Relaxed structures: Li4AlTaO6

Biaxial strain was applied to Li4AlTaO6 in the (100) plane. Positive strain is tensile. Indices refer to the conventional cell of the ordered crystal (Amm2). The atoms and the rest of the lattice relaxed, so that the only stress is the imposed one.

Li4AlTaO6 (Amm2), -3% biaxial strain in the (100) plane, relaxed in PBEsol (VASP):
{"group": "Amm2", "cell": {"a": 4.034, "b": 10.018, "c": 5.991}, "sites": [["Al", "2b", 0.5, 0, 0.2931], ["Li", "4d", 0, 0.1723, 0.1618], ["Li", "4e", 0.5, 0.1985, 0.8722], ["O", "2a", 0, 0, 0.3445], ["O", "2b", 0.5, 0, 0.6117], ["O", "4d", 0, 0.1547, 0.8312], ["O", "4e", 0.5, 0.1568, 0.1757], ["Ta", "2a", 0, 0, 0.6689]]}

Li4AlTaO6 (Amm2), -1.5% biaxial strain in the (100) plane, relaxed in PBEsol (VASP):
{"group": "Amm2", "cell": {"a": 3.998, "b": 10.173, "c": 6.084}, "sites": [["Al", "2a", 0, 0, 0.7077], ["Li", "4d", 0, 0.201, 0.1241], ["Li", "4e", 0.5, 0.172, 0.8386], ["O", "2a", 0, 0, 0.3929], ["O", "2b", 0.5, 0, 0.6535], ["O", "4d", 0, 0.1556, 0.8228], ["O", "4e", 0.5, 0.1526, 0.1714], ["Ta", "2b", 0.5, 0, 0.332]]}

Li4AlTaO6 (Amm2), +1.5% biaxial strain in the (100) plane, relaxed in PBEsol (VASP):
{"group": "Amm2", "cell": {"a": 3.934, "b": 10.483, "c": 6.269}, "sites": [["Al", "2a", 0, 0, 0.7086], ["Li", "4d", 0, 0.2042, 0.119], ["Li", "4e", 0.5, 0.1706, 0.8384], ["O", "2a", 0, 0, 0.4007], ["O", "2b", 0.5, 0, 0.6496], ["O", "4d", 0, 0.153, 0.82], ["O", "4e", 0.5, 0.1483, 0.1764], ["Ta", "2b", 0.5, 0, 0.3337]]}

Li4AlTaO6 (Amm2), +3% biaxial strain in the (100) plane, relaxed in PBEsol (VASP):
{"group": "Amm2", "cell": {"a": 3.905, "b": 10.638, "c": 6.362}, "sites": [["Al", "2b", 0.5, 0, 0.2914], ["Li", "4d", 0, 0.1695, 0.1625], ["Li", "4e", 0.5, 0.2048, 0.8826], ["O", "2a", 0, 0, 0.3522], ["O", "2b", 0.5, 0, 0.5959], ["O", "4d", 0, 0.1462, 0.8211], ["O", "4e", 0.5, 0.1517, 0.1814], ["Ta", "2a", 0, 0, 0.6654]]}

Li4AlTaO6 (Amm2), +3% biaxial strain in the (100) plane, other dimensions held, relaxed in PBEsol (VASP):
{"group": "Amm2", "cell": {"a": 3.965, "b": 10.638, "c": 6.362}, "sites": [["Al", "2b", 0.5, 0, 0.2934], ["Li", "4d", 0, 0.1685, 0.1628], ["Li", "4e", 0.5, 0.2039, 0.8818], ["O", "2a", 0, 0, 0.3521], ["O", "2b", 0.5, 0, 0.5973], ["O", "4d", 0, 0.1461, 0.8199], ["O", "4e", 0.5, 0.1513, 0.1822], ["Ta", "2a", 0, 0, 0.6638]]}
